Relaxed structures: Ru7Co

Films of Ru7Co with (11-20) faces were cut to different thicknesses. Each has the bulk's composition, and bare surfaces. The in-plane lattice was held at the bulk's, and all atoms relaxed.

Ru7Co (P-6m2), spin-polarized, relaxed in PBEsol:
{"group": "P-6m2", "cell": {"a": 2.678, "c": 16.748}, "sites": [["Co", "1f", "2/3", "1/3", 0.5], ["Ru", "1e", "2/3", "1/3", 0], ["Ru", "2h", "1/3", "2/3", 0.1272], ["Ru", "2h", "1/3", "2/3", 0.3802], ["Ru", "2i", "2/3", "1/3", 0.2543]]}

The (11-20) surface of Ru7Co (P-6m2), 4.0 Å film, spin-polarized, relaxed in PBEsol:
24
Lattice="16.7477 0 0 0 4.6381 0 0 0 15.6778" pbc="T T F"
Ru 2.113 0.623 6.615
Ru 14.635 0.623 6.615
Ru 6.346 0.675 6.622
Ru 10.402 0.675 6.622
Ru 0 3.948 6.609
Ru 4.24 3.978 6.614
Ru 12.508 3.978 6.614
Co 8.374 4.046 6.716
Ru 0 1.64 7.839
Ru 4.252 1.662 7.839
Co 8.374 1.724 7.839
Ru 12.496 1.662 7.839
Ru 2.118 2.94 7.839
Ru 14.63 2.94 7.839
Ru 6.346 2.996 7.839
Ru 10.402 2.996 7.839
Co 8.374 4.046 8.962
Ru 2.113 0.623 9.063
Ru 14.635 0.623 9.063
Ru 6.346 0.675 9.056
Ru 10.402 0.675 9.056
Ru 0 3.948 9.069
Ru 4.24 3.978 9.063
Ru 12.508 3.978 9.063

The (11-20) surface of Ru7Co (P-6m2), 5.4 Å film, spin-polarized, relaxed in PBEsol:
32
Lattice="16.7477 0 0 0 4.6381 0 0 0 17.0167" pbc="T T F"
Ru 2.11 0.641 6.604
Ru 14.638 0.641 6.604
Ru 6.34 0.71 6.626
Ru 10.407 0.71 6.626
Ru 0 3.934 6.602
Ru 4.249 3.937 6.614
Ru 12.498 3.937 6.614
Co 8.374 4.039 6.818
Ru 0 1.594 7.829
Ru 4.238 1.599 7.821
Ru 12.51 1.599 7.821
Co 8.374 1.671 7.832
Ru 2.119 3.004 7.837
Ru 6.337 3.042 7.835
Ru 10.41 3.042 7.835
Ru 14.628 3.004 7.837
Ru 2.119 0.685 9.18
Ru 6.337 0.723 9.182
Ru 10.41 0.723 9.182
Ru 14.628 0.685 9.18
Ru 0 3.913 9.188
Ru 4.238 3.918 9.196
Ru 12.51 3.918 9.196
Co 8.374 3.99 9.185
Co 8.374 1.72 10.199
Ru 0 1.615 10.415
Ru 4.249 1.618 10.403
Ru 12.498 1.618 10.403
Ru 2.11 2.96 10.413
Ru 6.34 3.029 10.391
Ru 10.407 3.029 10.391
Ru 14.638 2.96 10.413

The (11-20) surface of Ru7Co (P-6m2), 5.4 Å film, spin-polarized, relaxed in r2SCAN (doubtful):
32
Lattice="16.846 0 0 0 4.6632 0 0 0 17.0167" pbc="T T F"
Ru 2.126 0.665 6.595
Ru 6.37 0.744 6.561
Ru 10.476 0.744 6.561
Ru 14.72 0.665 6.595
Ru 4.255 3.915 6.581
Ru 12.591 3.915 6.581
Ru 0 3.988 6.583
Co 8.423 4 6.802
Ru 0 1.61 7.833
Ru 4.262 1.596 7.824
Co 8.423 1.622 7.795
Ru 12.584 1.596 7.824
Ru 2.133 3.041 7.835
Ru 14.713 3.041 7.835
Ru 6.345 3.082 7.843
Ru 10.501 3.082 7.843
Ru 2.133 0.709 9.181
Ru 14.713 0.709 9.181
Ru 6.345 0.75 9.174
Ru 10.501 0.75 9.174
Ru 0 3.942 9.183
Ru 4.262 3.927 9.193
Ru 12.584 3.927 9.193
Co 8.423 3.954 9.222
Co 8.423 1.668 10.214
Ru 4.255 1.584 10.436
Ru 12.591 1.584 10.436
Ru 0 1.657 10.434
Ru 2.126 2.996 10.422
Ru 14.72 2.996 10.422
Ru 6.37 3.075 10.456
Ru 10.476 3.075 10.456

The (11-20) surface of Ru7Co (P-6m2), 6.7 Å film, spin-polarized, relaxed in PBEsol:
40
Lattice="16.7477 0 0 0 4.6381 0 0 0 18.3556" pbc="T T F"
Ru 2.122 0.713 6.589
Ru 6.368 0.722 6.623
Ru 10.379 0.722 6.623
Ru 14.626 0.713 6.589
Ru 0 3.894 6.59
Ru 4.252 3.897 6.595
Ru 12.496 3.897 6.595
Co 8.374 3.976 6.798
Ru 0 1.589 7.824
Ru 4.237 1.588 7.821
Ru 12.511 1.588 7.821
Ru 2.117 3.024 7.822
Ru 6.332 3.038 7.835
Ru 10.416 3.038 7.835
Ru 14.63 3.024 7.822
Co 8.374 1.67 7.914
Ru 2.119 0.746 9.178
Ru 14.629 0.746 9.178
Ru 6.335 0.77 9.178
Ru 10.413 0.77 9.178
Ru 0 3.871 9.178
Ru 4.231 3.875 9.178
Co 8.374 3.918 9.178
Ru 12.517 3.875 9.178
Co 8.374 1.67 10.441
Ru 0 1.589 10.532
Ru 4.237 1.588 10.535
Ru 12.511 1.588 10.535
Ru 2.117 3.024 10.534
Ru 6.332 3.038 10.52
Ru 10.416 3.038 10.52
Ru 14.63 3.024 10.534
Co 8.374 3.976 11.558
Ru 6.368 0.722 11.733
Ru 10.379 0.722 11.733
Ru 2.122 0.713 11.767
Ru 14.626 0.713 11.767
Ru 0 3.894 11.765
Ru 4.252 3.897 11.761
Ru 12.496 3.897 11.761

The (11-20) surface of Ru7Co (P-6m2), 6.7 Å film, spin-polarized, relaxed in r2SCAN (doubtful):
40
Lattice="16.846 0 0 0 4.6632 0 0 0 18.3556" pbc="T T F"
Ru 6.384 0.743 6.595
Ru 10.462 0.743 6.595
Ru 2.129 0.751 6.574
Ru 14.717 0.751 6.574
Ru 0 3.924 6.575
Ru 4.246 3.893 6.57
Ru 12.6 3.893 6.57
Co 8.423 3.966 6.774
Ru 0 1.604 7.82
Ru 4.26 1.588 7.816
Ru 12.586 1.588 7.816
Ru 2.129 3.06 7.817
Ru 6.346 3.08 7.825
Ru 10.5 3.08 7.825
Ru 14.717 3.06 7.817
Co 8.423 1.56 7.87
Ru 2.137 0.777 9.178
Ru 6.35 0.771 9.178
Ru 10.496 0.771 9.178
Ru 14.709 0.777 9.178
Ru 0 3.897 9.178
Ru 4.251 3.887 9.178
Co 8.423 3.928 9.178
Ru 12.595 3.887 9.178
Ru 0 1.604 10.536
Ru 4.26 1.588 10.54
Co 8.423 1.56 10.486
Ru 12.586 1.588 10.54
Ru 2.129 3.06 10.539
Ru 6.346 3.08 10.53
Ru 10.5 3.08 10.53
Ru 14.717 3.06 10.539
Co 8.423 3.966 11.581
Ru 6.384 0.743 11.76
Ru 10.462 0.743 11.76
Ru 2.129 0.751 11.782
Ru 14.717 0.751 11.782
Ru 0 3.924 11.78
Ru 4.246 3.893 11.785
Ru 12.6 3.893 11.785
